Au4Pb2As2PSb (Cm)

This crystal was built from Au4Pb2P3Sb (Cm; itself made from Au2PbP2 by substitution) by replacing 66.7% of the P by As in an ordered pattern.

Structure relaxed by PBEsol in the program VASP. Relaxed separately: the machine-learned potential PET-MAD-S 1.6.

Computing times, on virtual CPUs of a shared server
Method | k-points | One run
PBEsol (VASP) | 10×10×3 | 3.3 min on 4 CPUs
TPSS (VASP) | 10×10×3 | 4.8 min on 12 CPUs
PET-MAD-S 1.6 | n/a | under 1 s on 1 CPU
One run is the wall time to compute the 10-atom cell from scratch, at fixed geometry with those k-points, plus any analysis of its bands, orbitals and charges, which differs between methods.

The density of states is a broadened average over interpolated bands, and can be 20% or more from the value at the Fermi level itself. The formation energy's elemental references include orthorhombic P.

data_Au4Pb2As2PSb
_symmetry_space_group_name_H-M 'Cm'
_symmetry_Int_Tables_number 8
_cell_length_a 11.766
_cell_length_b 3.484
_cell_length_c 11.996
_cell_angle_alpha 90
_cell_angle_beta 92.72
_cell_angle_gamma 90
loop_
_atom_site_label
_atom_site_fract_x
_atom_site_fract_y
_atom_site_fract_z
As1 0.8036 0 0.9629
As2 0.1925 0 0.4312
P1 0.2043 0 0.0463
Sb1 0.7996 0 0.5537
Au1 0.9963 0 0.4747
Au2 0.7646 0 0.7634
Au3 0.0091 0 0.0081
Au4 0.2313 0 0.2355
Pb1 0.5169 0 0.7883
Pb2 0.4818 0 0.236

Formation energy (eV/atom): PBEsol gives 0.060, PET-MAD-S 1.6 gives 0.017
Volume per atom (Å³): PBEsol gives 24.56, PET-MAD-S 1.6 gives 25.35
Density of states within 0.4 eV of E_F (states/eV per atom): PBEsol gives 0.37

It has no band gap in PBEsol.

At 0 K, PET-MAD-S 1.6 finds a vibration that is very soft or unstable. In PBEsol it is unstable against its elements.